Relaxed structures: W2Mo2S3Te5

In W2Mo2S3Te5, one S atom in 12 (site 3 of 3) was replaced by Cl or Sb. All runs used one cell of 48 atoms, in which the atoms and the lattice relaxed.

W2Mo2S3Te5 (P3m1), relaxed in rVV10 (our DFT code):
{"group": "P3m1", "cell": {"a": 3.453, "c": 27.101}, "sites": [["Mo", "1c", "2/3", "1/3", 0.3691], ["Mo", "1c", "2/3", "1/3", 0.8847], ["S", "1b", "1/3", "2/3", 0.315], ["S", "1b", "1/3", "2/3", 0.9389], ["S", "1c", "2/3", "1/3", 0.5591], ["Te", "1b", "1/3", "2/3", 0.4395], ["Te", "1b", "1/3", "2/3", 0.8146], ["Te", "1c", "2/3", "1/3", 0.0575], ["Te", "1c", "2/3", "1/3", 0.1971], ["Te", "1c", "2/3", "1/3", 0.6838], ["W", "1b", "1/3", "2/3", 0.1273], ["W", "1b", "1/3", "2/3", 0.6134]]}

W2Mo2S3Te5 (P3m1), relaxed in vdW-DF2 (VASP):
{"group": "P3m1", "cell": {"a": 3.554, "c": 28.211}, "sites": [["Mo", "1b", "1/3", "2/3", 0.3691], ["Mo", "1b", "1/3", "2/3", 0.8855], ["S", "1b", "1/3", "2/3", 0.5605], ["S", "1c", "2/3", "1/3", 0.317], ["S", "1c", "2/3", "1/3", 0.9375], ["Te", "1b", "1/3", "2/3", 0.0604], ["Te", "1b", "1/3", "2/3", 0.1946], ["Te", "1b", "1/3", "2/3", 0.6803], ["Te", "1c", "2/3", "1/3", 0.437], ["Te", "1c", "2/3", "1/3", 0.8179], ["W", "1c", "2/3", "1/3", 0.1275], ["W", "1c", "2/3", "1/3", 0.6126]]}

Cl substituting for S (site 3 of 3) in W2Mo2S3Te5 (P3m1), 1 in 12, relaxed in r2SCAN+rVV10 (our DFT code):
{"group": "P3m1", "cell": {"a": 6.807, "c": 27.022}, "sites": [["Cl", "1a", 0, 0, 0.6858], ["Mo", "1b", "1/3", "2/3", 0.116], ["Mo", "1b", "1/3", "2/3", 0.6287], ["Mo", "3d", 0.3333, 0.1666, 0.116], ["Mo", "3d", 0.3445, 0.1722, 0.6296], ["S", "1a", 0, 0, 0.0623], ["S", "1b", "1/3", "2/3", 0.4409], ["S", "3d", 0, 0.5, 0.0623], ["S", "3d", 0.0011, 0.5005, 0.6827], ["S", "3d", 0.3336, 0.1668, 0.4402], ["Te", "1a", 0, 0, 0.1851], ["Te", "1a", 0, 0, 0.562], ["Te", "1b", "1/3", "2/3", 0.3168], ["Te", "1b", "1/3", "2/3", 0.8044], ["Te", "1b", "1/3", "2/3", 0.9419], ["Te", "3d", 0.0001, 0.5, 0.1851], ["Te", "3d", 0.3334, 0.1667, 0.9417], ["Te", "3d", 0.3336, 0.1668, 0.8046], ["Te", "3d", 0.3337, 0.1668, 0.3176], ["Te", "3d", 0.5004, 0.0008, 0.5592], ["W", "1a", 0, 0, 0.3867], ["W", "1a", 0, 0, 0.8731], ["W", "3d", 0.0005, 0.5002, 0.8731], ["W", "3d", 0.0039, 0.502, 0.3867]]}

Cl substituting for S (site 3 of 3) in W2Mo2S3Te5 (P3m1), 1 in 12, relaxed in rVV10 (our DFT code):
{"group": "P3m1", "cell": {"a": 6.913, "c": 27.088}, "sites": [["Cl", "1a", 0, 0, 0.6868], ["Mo", "1b", "1/3", "2/3", 0.1156], ["Mo", "1b", "1/3", "2/3", 0.629], ["Mo", "3d", 0.3332, 0.1666, 0.1156], ["Mo", "3d", 0.3451, 0.1725, 0.63], ["S", "1a", 0, 0, 0.0614], ["S", "1b", "1/3", "2/3", 0.4418], ["S", "3d", 0.0001, 0.5, 0.0615], ["S", "3d", 0.001, 0.5005, 0.6835], ["S", "3d", 0.3336, 0.1668, 0.441], ["Te", "1a", 0, 0, 0.1857], ["Te", "1a", 0, 0, 0.5615], ["Te", "1b", "1/3", "2/3", 0.3158], ["Te", "1b", "1/3", "2/3", 0.8032], ["Te", "1b", "1/3", "2/3", 0.943], ["Te", "3d", 0.0001, 0.5, 0.1858], ["Te", "3d", 0.3334, 0.1667, 0.9428], ["Te", "3d", 0.3336, 0.1668, 0.8035], ["Te", "3d", 0.3337, 0.1669, 0.3167], ["Te", "3d", 0.5003, 0.0007, 0.5584], ["W", "1a", 0, 0, 0.387], ["W", "1a", 0, 0, 0.8731], ["W", "3d", 0.0007, 0.5003, 0.8731], ["W", "3d", 0.0044, 0.5022, 0.387]]}

Cl substituting for S (site 3 of 3) in W2Mo2S3Te5 (P3m1), 1 in 12, relaxed in vdW-DF2 (VASP):
{"group": "P3m1", "cell": {"a": 7.127, "c": 28.154}, "sites": [["Cl", "1a", 0, 0, 0.6859], ["Mo", "1b", "1/3", "2/3", 0.1149], ["Mo", "1b", "1/3", "2/3", 0.6287], ["Mo", "3d", 0.3333, "1/6", 0.1149], ["Mo", "3d", 0.3467, 0.1734, 0.6301], ["S", "1a", 0, 0, 0.0629], ["S", "1b", "1/3", "2/3", 0.4396], ["S", "3d", 0.0006, 0.5003, 0.6812], ["S", "3d", 0.3331, 0.1666, 0.4396], ["S", "3d", 0.5, 0, 0.0629], ["Te", "1a", 0, 0, 0.1826], ["Te", "1a", 0, 0, 0.5647], ["Te", "1b", "1/3", "2/3", 0.3199], ["Te", "1b", "1/3", "2/3", 0.8057], ["Te", "1b", "1/3", "2/3", 0.94], ["Te", "3d", 0, 0.5, 0.1826], ["Te", "3d", 0.3334, 0.1667, 0.3199], ["Te", "3d", 0.3334, 0.1667, 0.9399], ["Te", "3d", 0.3335, 0.1668, 0.8059], ["Te", "3d", 0.5008, 0.0017, 0.561], ["W", "1a", 0, 0, 0.3876], ["W", "1a", 0, 0, 0.8728], ["W", "3d", 0.0004, 0.5002, 0.8728], ["W", "3d", 0.5, 0.0001, 0.3876]]}

Sb substituting for S (site 3 of 3) in W2Mo2S3Te5 (P3m1), 1 in 12, spin-polarized, relaxed in r2SCAN+rVV10 (our DFT code):
{"group": "P3m1", "cell": {"a": 6.824, "c": 27.088}, "sites": [["Mo", "1b", "1/3", "2/3", 0.1155], ["Mo", "1b", "1/3", "2/3", 0.6302], ["Mo", "3d", 0.3333, 0.1666, 0.1156], ["Mo", "3d", 0.3448, 0.1724, 0.6298], ["S", "1a", 0, 0, 0.0621], ["S", "1b", "1/3", "2/3", 0.439], ["S", "3d", 0.0002, 0.5001, 0.6827], ["S", "3d", 0.3332, 0.1666, 0.4391], ["S", "3d", 0.5, 0, 0.0621], ["Sb", "1a", 0, 0, 0.6965], ["Te", "1a", 0, 0, 0.1843], ["Te", "1a", 0, 0, 0.5644], ["Te", "1b", "1/3", "2/3", 0.3164], ["Te", "1b", "1/3", "2/3", 0.8045], ["Te", "1b", "1/3", "2/3", 0.9422], ["Te", "3d", 0, 0.5, 0.1843], ["Te", "3d", 0.0029, 0.5015, 0.5597], ["Te", "3d", 0.3332, 0.1666, 0.9417], ["Te", "3d", 0.3333, 0.1667, 0.3164], ["Te", "3d", 0.334, 0.167, 0.8053], ["W", "1a", 0, 0, 0.3854], ["W", "1a", 0, 0, 0.8732], ["W", "3d", 0.0018, 0.5009, 0.8735], ["W", "3d", 0.5, 0, 0.3854]]}

Sb substituting for S (site 3 of 3) in W2Mo2S3Te5 (P3m1), 1 in 12, spin-polarized, relaxed in rVV10 (our DFT code):
{"group": "P3m1", "cell": {"a": 6.932, "c": 27.203}, "sites": [["Mo", "1b", "1/3", "2/3", 0.1155], ["Mo", "1b", "1/3", "2/3", 0.6294], ["Mo", "3d", 0.3333, 0.1666, 0.1155], ["Mo", "3d", 0.3452, 0.1726, 0.629], ["S", "1a", 0, 0, 0.0618], ["S", "1b", "1/3", "2/3", 0.4394], ["S", "3d", 0.0003, 0.5001, 0.6822], ["S", "3d", 0.3332, 0.1666, 0.4396], ["S", "3d", 0.5, 0, 0.0618], ["Sb", "1a", 0, 0, 0.6964], ["Te", "1a", 0, 0, 0.1852], ["Te", "1a", 0, 0, 0.5628], ["Te", "1b", "1/3", "2/3", 0.3155], ["Te", "1b", "1/3", "2/3", 0.8042], ["Te", "1b", "1/3", "2/3", 0.9442], ["Te", "3d", 0, 0.5, 0.1852], ["Te", "3d", 0.0028, 0.5014, 0.5579], ["Te", "3d", 0.3332, 0.1666, 0.9434], ["Te", "3d", 0.3333, 0.1667, 0.3155], ["Te", "3d", 0.3344, 0.1672, 0.8053], ["W", "1a", 0, 0, 0.3855], ["W", "1a", 0, 0, 0.874], ["W", "3d", 0.0029, 0.5014, 0.8744], ["W", "3d", 0.5, 0.0001, 0.3855]]}

Sb substituting for S (site 3 of 3) in W2Mo2S3Te5 (P3m1), 1 in 12, spin-polarized, relaxed in vdW-DF2 (VASP):
{"group": "P3m1", "cell": {"a": 7.14, "c": 28.329}, "sites": [["Mo", "1b", "1/3", "2/3", 0.115], ["Mo", "1b", "1/3", "2/3", 0.6288], ["Mo", "3d", 0.3333, 0.1667, 0.115], ["Mo", "3d", 0.3459, 0.1729, 0.6287], ["S", "1a", 0, 0, 0.0635], ["S", "1b", "1/3", "2/3", 0.4376], ["S", "3d", 0.0006, 0.5003, 0.6795], ["S", "3d", 0.3332, 0.1666, 0.4377], ["S", "3d", 0.5, 0, 0.0634], ["Sb", "1a", 0, 0, 0.6938], ["Te", "1a", 0, 0, 0.1822], ["Te", "1a", 0, 0, 0.5653], ["Te", "1b", "1/3", "2/3", 0.3186], ["Te", "1b", "1/3", "2/3", 0.8075], ["Te", "1b", "1/3", "2/3", 0.9416], ["Te", "3d", 0, 0.5, 0.1822], ["Te", "3d", 0.0027, 0.5014, 0.5599], ["Te", "3d", 0.3332, 0.1666, 0.9412], ["Te", "3d", 0.3333, 0.1667, 0.3186], ["Te", "3d", 0.3343, 0.1672, 0.8083], ["W", "1a", 0, 0, 0.3859], ["W", "1a", 0, 0, 0.8744], ["W", "3d", 0.0019, 0.5009, 0.8747], ["W", "3d", 0.5, 0, 0.3859]]}
